Relaxed structures: NaSc2BiO6

In NaSc2BiO6, every Bi atom was replaced by As or Sb. Each began in the structure of NaSc2BiO6, and the atoms and the lattice relaxed within its symmetry.

NaSc2BiO6 (R3), relaxed in PBEsol (VASP):
{"group": "R3", "cell": {"a": 5.485, "c": 14.67}, "sites": [["Bi", "3a", 0, 0, 0.4809], ["Na", "3a", 0, 0, 0.0001], ["O", "9b", 0.0095, 0.3212, 0.8744], ["O", "9b", 0.0261, 0.6121, 0.0464], ["Sc", "3a", 0, 0, 0.276], ["Sc", "3a", 0, 0, 0.778]]}

NaSc2BiO6 (R3), relaxed in LDA (GPAW):
{"group": "R3", "cell": {"a": 5.41, "c": 14.448}, "sites": [["Bi", "3a", 0, 0, 0.4813], ["Na", "3a", 0, 0, 0.9986], ["O", "9b", 0.0083, 0.3201, 0.8748], ["O", "9b", 0.0266, 0.6145, 0.0465], ["Sc", "3a", 0, 0, 0.276], ["Sc", "3a", 0, 0, 0.7778]]}

NaSc2AsO6 (R3), relaxed in r2SCAN (GPAW):
{"group": "R3", "cell": {"a": 5.257, "c": 14.203}, "sites": [["As", "3a", 0, 0, 0.5282], ["Na", "3a", 0, 0, 0.0036], ["O", "9b", 0.037, 0.3606, 0.1281], ["O", "9b", 0.078, 0.6979, 0.2797], ["Sc", "3a", 0, 0, 0.2189], ["Sc", "3a", 0, 0, 0.7287]]}

NaSc2AsO6 (R3), relaxed in HSE06 (VASP):
{"group": "R3", "cell": {"a": 5.255, "c": 14.218}, "sites": [["As", "3a", 0, 0, 0.4712], ["Na", "3a", 0, 0, 0.9988], ["O", "9b", 0.008, 0.3036, 0.5376], ["O", "9b", 0.0322, 0.7468, 0.3872], ["Sc", "3a", 0, 0, 0.2713], ["Sc", "3a", 0, 0, 0.7817]]}

NaSc2SbO6 (R3), relaxed in LDA (GPAW):
{"group": "R3", "cell": {"a": 5.314, "c": 14.312}, "sites": [["Na", "3a", 0, 0, 0.997], ["O", "9b", 0.0016, 0.346, 0.2074], ["O", "9b", 0.0341, 0.6235, 0.0497], ["Sb", "3a", 0, 0, 0.4763], ["Sc", "3a", 0, 0, 0.2734], ["Sc", "3a", 0, 0, 0.7794]]}

NaSc2SbO6 (R3), relaxed in r2SCAN (GPAW):
{"group": "R3", "cell": {"a": 5.377, "c": 14.533}, "sites": [["Na", "3a", 0, 0, 0.9965], ["O", "9b", 0.0056, 0.3485, 0.2069], ["O", "9b", 0.0355, 0.6247, 0.0506], ["Sb", "3a", 0, 0, 0.4756], ["Sc", "3a", 0, 0, 0.2733], ["Sc", "3a", 0, 0, 0.7794]]}

NaSc2SbO6 (R3), relaxed in HSE06 (VASP):
{"group": "R3", "cell": {"a": 5.386, "c": 14.578}, "sites": [["Na", "3a", 0, 0, 0.9984], ["O", "9b", 0.0053, 0.3473, 0.2063], ["O", "9b", 0.0353, 0.6234, 0.0503], ["Sb", "3a", 0, 0, 0.4753], ["Sc", "3a", 0, 0, 0.2737], ["Sc", "3a", 0, 0, 0.7799]]}

NaSc2SbO6 (R3), held on the lattice of NaSc2BiO6, relaxed in PBEsol (VASP):
{"group": "R3", "cell": {"a": 5.486, "c": 14.667}, "sites": [["Na", "3a", 0, 0, 0.003], ["O", "9b", 0.0045, 0.3278, 0.5389], ["O", "9b", 0.0336, 0.6145, 0.0498], ["Sb", "3a", 0, 0, 0.4755], ["Sc", "3a", 0, 0, 0.273], ["Sc", "3a", 0, 0, 0.7796]]}

NaSc2SbO6 (R3), held on the lattice of NaSc2BiO6, relaxed in r2SCAN (GPAW):
{"group": "R3", "cell": {"a": 5.479, "c": 14.692}, "sites": [["Na", "3a", 0, 0, 0.0008], ["O", "9b", 0.004, 0.3234, 0.5388], ["O", "9b", 0.0356, 0.6178, 0.0509], ["Sb", "3a", 0, 0, 0.4751], ["Sc", "3a", 0, 0, 0.2729], ["Sc", "3a", 0, 0, 0.7793]]}

NaSc2SbO6 (R3), held on the lattice of NaSc2BiO6, relaxed in HSE06 (VASP):
{"group": "R3", "cell": {"a": 5.478, "c": 14.72}, "sites": [["Na", "3a", 0, 0, 0.9971], ["O", "9b", 0.013, 0.3427, 0.1284], ["O", "9b", 0.085, 0.7162, 0.2827], ["Sb", "3a", 0, 0, 0.5252], ["Sc", "3a", 0, 0, 0.2202], ["Sc", "3a", 0, 0, 0.7267]]}
